Relaxed structures: ZnS

Biaxial strain was applied to ZnS in the (0001) plane. Positive strain is tensile. The atoms and the rest of the lattice relaxed, so that the only stress is the imposed one.

ZnS (P3m1), +0.8% biaxial strain in the (0001) plane, relaxed in r2SCAN:
{"group": "P3m1", "cell": {"a": 3.839, "c": 24.816}, "sites": [["S", "1a", 0, 0, 0.0938], ["S", "1a", 0, 0, 0.3441], ["S", "1a", 0, 0, 0.5942], ["S", "1b", "1/3", "2/3", 0.2189], ["S", "1b", "1/3", "2/3", 0.4693], ["S", "1b", "1/3", "2/3", 0.8441], ["S", "1c", "2/3", "1/3", 0.719], ["S", "1c", "2/3", "1/3", 0.969], ["Zn", "1a", 0, 0, 0.2498], ["Zn", "1a", 0, 0, 0.5], ["Zn", "1a", 0, 0, 0.9996], ["Zn", "1b", "1/3", "2/3", 0.1246], ["Zn", "1b", "1/3", "2/3", 0.375], ["Zn", "1b", "1/3", "2/3", 0.7498], ["Zn", "1c", "2/3", "1/3", 0.6248], ["Zn", "1c", "2/3", "1/3", 0.8748]]}

ZnS (P3m1), +0.8% biaxial strain in the (0001) plane, relaxed in PBEsol:
{"group": "P3m1", "cell": {"a": 3.815, "c": 24.661}, "sites": [["S", "1a", 0, 0, 0.0938], ["S", "1a", 0, 0, 0.3441], ["S", "1a", 0, 0, 0.5942], ["S", "1b", "1/3", "2/3", 0.2189], ["S", "1b", "1/3", "2/3", 0.4693], ["S", "1b", "1/3", "2/3", 0.8442], ["S", "1c", "2/3", "1/3", 0.719], ["S", "1c", "2/3", "1/3", 0.969], ["Zn", "1a", 0, 0, 0.2498], ["Zn", "1a", 0, 0, 0.5], ["Zn", "1a", 0, 0, 0.9996], ["Zn", "1b", "1/3", "2/3", 0.1246], ["Zn", "1b", "1/3", "2/3", 0.375], ["Zn", "1b", "1/3", "2/3", 0.7498], ["Zn", "1c", "2/3", "1/3", 0.6248], ["Zn", "1c", "2/3", "1/3", 0.8748]]}

ZnS (P3m1), +1.6% biaxial strain in the (0001) plane, relaxed in r2SCAN:
{"group": "P3m1", "cell": {"a": 3.869, "c": 24.699}, "sites": [["S", "1a", 0, 0, 0.094], ["S", "1a", 0, 0, 0.3444], ["S", "1a", 0, 0, 0.5944], ["S", "1b", "1/3", "2/3", 0.2192], ["S", "1b", "1/3", "2/3", 0.4696], ["S", "1b", "1/3", "2/3", 0.8444], ["S", "1c", "2/3", "1/3", 0.7192], ["S", "1c", "2/3", "1/3", 0.9692], ["Zn", "1a", 0, 0, 0.2496], ["Zn", "1a", 0, 0, 0.4998], ["Zn", "1a", 0, 0, 0.9993], ["Zn", "1b", "1/3", "2/3", 0.1243], ["Zn", "1b", "1/3", "2/3", 0.3748], ["Zn", "1b", "1/3", "2/3", 0.7496], ["Zn", "1c", "2/3", "1/3", 0.6245], ["Zn", "1c", "2/3", "1/3", 0.8746]]}

ZnS (P3m1), +1.6% biaxial strain in the (0001) plane, relaxed in PBEsol:
{"group": "P3m1", "cell": {"a": 3.845, "c": 24.54}, "sites": [["S", "1a", 0, 0, 0.094], ["S", "1a", 0, 0, 0.3444], ["S", "1a", 0, 0, 0.5945], ["S", "1b", "1/3", "2/3", 0.2192], ["S", "1b", "1/3", "2/3", 0.4697], ["S", "1b", "1/3", "2/3", 0.8445], ["S", "1c", "2/3", "1/3", 0.7192], ["S", "1c", "2/3", "1/3", 0.9692], ["Zn", "1a", 0, 0, 0.2495], ["Zn", "1a", 0, 0, 0.4997], ["Zn", "1a", 0, 0, 0.9993], ["Zn", "1b", "1/3", "2/3", 0.1243], ["Zn", "1b", "1/3", "2/3", 0.3748], ["Zn", "1b", "1/3", "2/3", 0.7495], ["Zn", "1c", "2/3", "1/3", 0.6245], ["Zn", "1c", "2/3", "1/3", 0.8745]]}

ZnS (P3m1), +2.4% biaxial strain in the (0001) plane, relaxed in r2SCAN:
{"group": "P3m1", "cell": {"a": 3.9, "c": 24.585}, "sites": [["S", "1a", 0, 0, 0.0942], ["S", "1a", 0, 0, 0.3447], ["S", "1a", 0, 0, 0.5947], ["S", "1b", "1/3", "2/3", 0.2194], ["S", "1b", "1/3", "2/3", 0.4699], ["S", "1b", "1/3", "2/3", 0.8447], ["S", "1c", "2/3", "1/3", 0.7195], ["S", "1c", "2/3", "1/3", 0.9695], ["Zn", "1a", 0, 0, 0.2493], ["Zn", "1a", 0, 0, 0.4995], ["Zn", "1a", 0, 0, 0.999], ["Zn", "1b", "1/3", "2/3", 0.1241], ["Zn", "1b", "1/3", "2/3", 0.3746], ["Zn", "1b", "1/3", "2/3", 0.7493], ["Zn", "1c", "2/3", "1/3", 0.6243], ["Zn", "1c", "2/3", "1/3", 0.8743]]}

ZnS (P3m1), +2.4% biaxial strain in the (0001) plane, relaxed in PBEsol:
{"group": "P3m1", "cell": {"a": 3.876, "c": 24.421}, "sites": [["S", "1a", 0, 0, 0.0943], ["S", "1a", 0, 0, 0.3447], ["S", "1a", 0, 0, 0.5947], ["S", "1b", "1/3", "2/3", 0.2195], ["S", "1b", "1/3", "2/3", 0.4699], ["S", "1b", "1/3", "2/3", 0.8447], ["S", "1c", "2/3", "1/3", 0.7195], ["S", "1c", "2/3", "1/3", 0.9695], ["Zn", "1a", 0, 0, 0.2493], ["Zn", "1a", 0, 0, 0.4995], ["Zn", "1a", 0, 0, 0.999], ["Zn", "1b", "1/3", "2/3", 0.124], ["Zn", "1b", "1/3", "2/3", 0.3745], ["Zn", "1b", "1/3", "2/3", 0.7493], ["Zn", "1c", "2/3", "1/3", 0.6242], ["Zn", "1c", "2/3", "1/3", 0.8743]]}

ZnS (P3m1), +2.4% biaxial strain in the (0001) plane, other dimensions held, relaxed in r2SCAN:
{"group": "P3m1", "cell": {"a": 3.9, "c": 24.936}, "sites": [["S", "1a", 0, 0, 0.094], ["S", "1a", 0, 0, 0.3443], ["S", "1a", 0, 0, 0.5943], ["S", "1b", "1/3", "2/3", 0.2191], ["S", "1b", "1/3", "2/3", 0.4695], ["S", "1b", "1/3", "2/3", 0.8443], ["S", "1c", "2/3", "1/3", 0.7191], ["S", "1c", "2/3", "1/3", 0.9692], ["Zn", "1a", 0, 0, 0.2496], ["Zn", "1a", 0, 0, 0.4998], ["Zn", "1a", 0, 0, 0.9994], ["Zn", "1b", "1/3", "2/3", 0.1244], ["Zn", "1b", "1/3", "2/3", 0.3748], ["Zn", "1b", "1/3", "2/3", 0.7496], ["Zn", "1c", "2/3", "1/3", 0.6246], ["Zn", "1c", "2/3", "1/3", 0.8746]]}

ZnS (P3m1), +2.4% biaxial strain in the (0001) plane, other dimensions held, relaxed in PBEsol:
{"group": "P3m1", "cell": {"a": 3.876, "c": 24.785}, "sites": [["S", "1a", 0, 0, 0.094], ["S", "1a", 0, 0, 0.3443], ["S", "1a", 0, 0, 0.5943], ["S", "1b", "1/3", "2/3", 0.2192], ["S", "1b", "1/3", "2/3", 0.4695], ["S", "1b", "1/3", "2/3", 0.8444], ["S", "1c", "2/3", "1/3", 0.7192], ["S", "1c", "2/3", "1/3", 0.9692], ["Zn", "1a", 0, 0, 0.2496], ["Zn", "1a", 0, 0, 0.4998], ["Zn", "1a", 0, 0, 0.9994], ["Zn", "1b", "1/3", "2/3", 0.1244], ["Zn", "1b", "1/3", "2/3", 0.3748], ["Zn", "1b", "1/3", "2/3", 0.7496], ["Zn", "1c", "2/3", "1/3", 0.6246], ["Zn", "1c", "2/3", "1/3", 0.8746]]}
